Relaxed structures: Cd3Hg2Se2Te3

In Cd3Hg2Se2Te3, one Hg atom in 6 (next to 4 Te) was replaced by Al, Ag or In. All runs used one cell of 30 atoms, in which the atoms and the lattice relaxed.

Cd3Hg2Se2Te3 (Cm), relaxed in r2SCAN (VASP):
{"group": "Cm", "cell": {"a": 7.85, "b": 4.532, "c": 18.661, "beta": 98.11}, "sites": [["Cd", "2a", 0.1051, 0.5, 0.8154], ["Cd", "2a", 0.2985, 0.5, 0.3944], ["Cd", "2a", 0.3948, 0, 0.1858], ["Hg", "2a", 0.0004, 0, 0.0016], ["Hg", "2a", 0.2012, 0, 0.6034], ["Se", "2a", 0.3474, 0, 0.0423], ["Se", "2a", 0.4516, 0.5, 0.8547], ["Te", "2a", 0.0536, 0.5, 0.6603], ["Te", "2a", 0.1506, 0, 0.4505], ["Te", "2a", 0.2469, 0.5, 0.2416]]}

Cd3Hg2Se2Te3 (Cm), relaxed in PBEsol (VASP):
{"group": "Cm", "cell": {"a": 7.778, "b": 4.49, "c": 18.504, "beta": 98.1}, "sites": [["Cd", "2a", 0.105, 0.5, 0.8139], ["Cd", "2a", 0.2015, 0, 0.6055], ["Cd", "2a", 0.395, 0, 0.1852], ["Hg", "2a", 0.2989, 0.5, 0.3967], ["Hg", "2a", 0.4996, 0.5, 0.9985], ["Se", "2a", 0.0484, 0, 0.1453], ["Se", "2a", 0.1525, 0.5, 0.9575], ["Te", "2a", 0.253, 0, 0.7581], ["Te", "2a", 0.3494, 0.5, 0.5495], ["Te", "2a", 0.4465, 0, 0.3398]]}

Al substituting for Hg (next to 4 Te) in Cd3Hg2Se2Te3 (Cm), 1 in 6, relaxed in r2SCAN (VASP):
30
Lattice="6.8174 -3.936 0.0018 6.8125 3.9276 0.0009 -2.2688 1.3099 18.306" pbc="T T T"
Hg 4.558 -0.002 0.044
Hg 9.093 -0.019 0.045
Hg 0.001 0 0.068
Se 2.283 -1.318 0.73
Se 6.82 -1.313 0.76
Se 4.542 2.614 0.759
Cd 2.292 -1.323 3.37
Cd 6.819 -1.297 3.398
Cd 4.528 2.607 3.397
Te 4.561 -2.633 4.431
Te 2.252 1.292 4.431
Te 6.82 1.331 4.431
Cd 4.554 -2.629 7.239
Cd 2.266 1.3 7.238
Cd 6.819 1.315 7.239
Te 4.546 -0.003 8.225
Te 9.088 -0.008 8.226
Te 0 0 8.421
Al 0 0 11.085
Hg 4.545 -0.004 11.054
Hg 9.089 -0.007 11.054
Te 6.816 -1.471 12.021
Te 2.138 -1.235 12.017
Te 4.677 2.696 12.02
Cd 6.81 -1.357 14.987
Cd 2.237 -1.291 14.982
Cd 4.575 2.644 14.986
Se 4.512 -2.605 15.603
Se 2.295 1.327 15.587
Se 6.811 1.276 15.588

Al substituting for Hg (next to 4 Te) in Cd3Hg2Se2Te3 (Cm), 1 in 6, relaxed in PBEsol (VASP):
30
Lattice="6.7518 -3.8981 0.0011 6.7492 3.8937 0.0005 -2.2484 1.2981 18.1658" pbc="T T T"
Hg 4.511 0.002 0.039
Hg 9.003 -0.013 0.04
Hg -0.003 0.002 0.059
Se 2.257 -1.303 0.73
Se 6.752 -1.298 0.758
Se 4.497 2.593 0.757
Cd 2.265 -1.308 3.351
Cd 6.751 -1.283 3.379
Cd 4.484 2.587 3.378
Te 4.514 -2.606 4.4
Te 2.231 1.283 4.4
Te 6.754 1.32 4.401
Cd 4.511 -2.604 7.182
Cd 2.245 1.288 7.181
Cd 6.756 1.305 7.182
Te 4.505 -0.002 8.163
Te 9.004 -0.007 8.164
Te 0.001 -0.001 8.339
Al 0 0 11
Hg 4.502 -0.003 10.962
Hg 9.002 -0.004 10.962
Te 6.751 -1.434 11.935
Te 2.136 -1.233 11.933
Te 4.615 2.663 11.935
Cd 2.219 -1.281 14.854
Cd 6.746 -1.339 14.857
Cd 4.53 2.619 14.856
Se 4.473 -2.582 15.488
Se 2.274 1.314 15.474
Se 6.748 1.268 15.474

Ag substituting for Hg (next to 4 Te) in Cd3Hg2Se2Te3 (Cm), 1 in 6, relaxed in r2SCAN (VASP):
30
Lattice="6.7629 -3.9046 -0.0266 6.7687 3.9147 -0.0133 -2.3086 1.3329 18.4486" pbc="T T T"
Se 2.255 -1.302 0.774
Se 6.765 -1.301 0.76
Se 4.515 2.611 0.773
Cd 2.245 -1.296 3.429
Cd 6.758 -1.304 3.414
Cd 4.514 2.619 3.427
Te 4.504 -2.6 4.462
Te 2.263 1.308 4.464
Te 6.767 1.301 4.451
Cd 4.519 -2.609 7.297
Cd 2.227 1.297 7.294
Cd 6.759 1.338 7.28
Te 4.509 0.008 8.331
Te 9.016 0.006 8.317
Te 0.003 -0.002 8.359
Ag -0.039 0.022 11.098
Hg 4.462 0.04 11.174
Hg 8.965 0.03 11.161
Te 6.722 -1.356 12.125
Te 2.154 -1.244 12.135
Te 4.541 2.675 12.139
Cd 2.193 -1.266 14.977
Cd 6.699 -1.247 14.957
Cd 4.436 2.641 14.971
Se 4.448 -2.568 15.723
Se 2.189 1.34 15.743
Se 6.703 1.349 15.73
Hg 4.454 -2.572 18.41
Hg 2.201 1.338 18.431
Hg 6.711 1.339 18.418

Ag substituting for Hg (next to 4 Te) in Cd3Hg2Se2Te3 (Cm), 1 in 6, relaxed in PBEsol (VASP):
30
Lattice="6.713 -3.8757 -0.0236 6.7174 3.8835 -0.0118 -2.286 1.3198 18.2294" pbc="T T T"
Hg -0.001 0.001 0.009
Hg 4.476 0.004 0
Hg 8.952 0.005 -0.012
Se 6.715 -1.291 0.749
Se 2.239 -1.293 0.76
Se 4.48 2.589 0.761
Cd 2.222 -1.283 3.39
Cd 6.702 -1.292 3.379
Cd 4.474 2.601 3.391
Te 4.464 -2.577 4.411
Te 2.239 1.301 4.414
Te 6.71 1.294 4.402
Cd 4.482 -2.587 7.213
Cd 2.205 1.291 7.214
Cd 6.702 1.328 7.202
Te 4.469 0.009 8.229
Te 8.944 0.009 8.218
Te -0.003 0.002 8.268
Ag -0.033 0.019 10.971
Hg 4.439 0.03 11.05
Hg 8.911 0.025 11.038
Te 6.681 -1.358 11.967
Te 2.136 -1.233 11.976
Te 4.521 2.652 11.978
Cd 2.194 -1.267 14.792
Cd 6.665 -1.25 14.777
Cd 4.419 2.613 14.788
Se 4.43 -2.558 15.539
Se 6.668 1.328 15.542
Se 2.189 1.321 15.554

In substituting for Hg (next to 4 Te) in Cd3Hg2Se2Te3 (Cm), 1 in 6, relaxed in r2SCAN (VASP):
30
Lattice="6.8536 -3.9569 0.0017 6.8459 3.9436 0.0008 -2.2812 1.317 18.3765" pbc="T T T"
Hg 0.008 -0.005 0.076
Hg 4.578 -0.009 0.068
Hg 9.142 -0.017 0.069
Se 2.293 -1.324 0.748
Se 6.857 -1.325 0.755
Se 4.568 2.625 0.754
Cd 2.297 -1.326 3.388
Cd 6.854 -1.314 3.395
Cd 4.557 2.622 3.394
Te 4.578 -2.643 4.418
Te 2.272 1.307 4.417
Te 6.85 1.322 4.418
Cd 4.556 -2.631 7.228
Cd 2.297 1.321 7.227
Cd 6.85 1.293 7.228
Te 4.566 -0.004 8.244
Te 9.132 -0.009 8.245
Te -0.001 0.001 8.296
In 0.004 -0.002 11.141
Hg 4.57 -0.006 11.067
Hg 9.137 -0.011 11.068
Te 2.281 -1.317 12.125
Te 6.851 -1.33 12.126
Te 4.57 2.632 12.125
Cd 2.269 -1.31 15.088
Cd 6.846 -1.337 15.09
Cd 4.573 2.64 15.089
Se 4.554 -2.629 15.686
Se 2.286 1.323 15.679
Se 6.843 1.303 15.68

In substituting for Hg (next to 4 Te) in Cd3Hg2Se2Te3 (Cm), 1 in 6, relaxed in PBEsol (VASP):
30
Lattice="6.7848 -3.9172 0.0011 6.7801 3.9091 0.0005 -2.2593 1.3044 18.2315" pbc="T T T"
Hg 0.003 -0.002 0.067
Hg 4.527 -0.004 0.061
Hg 9.047 -0.009 0.061
Se 2.265 -1.308 0.747
Se 6.785 -1.308 0.753
Se 4.521 2.604 0.752
Cd 2.27 -1.311 3.37
Cd 6.783 -1.299 3.375
Cd 4.511 2.602 3.375
Te 4.53 -2.615 4.389
Te 2.249 1.298 4.387
Te 6.781 1.312 4.387
Cd 4.512 -2.605 7.173
Cd 2.276 1.308 7.171
Cd 6.785 1.284 7.171
Te 0.001 -0.001 8.217
Te 4.523 -0.003 8.182
Te 9.044 -0.007 8.183
In 0.004 -0.002 11.049
Hg 4.525 -0.004 10.976
Hg 9.046 -0.007 10.977
Te 2.271 -1.311 12.036
Te 6.784 -1.302 12.036
Te 4.514 2.602 12.035
Cd 2.249 -1.299 14.952
Cd 6.781 -1.322 14.953
Cd 4.531 2.614 14.952
Se 4.513 -2.605 15.565
Se 2.266 1.309 15.56
Se 6.779 1.292 15.561
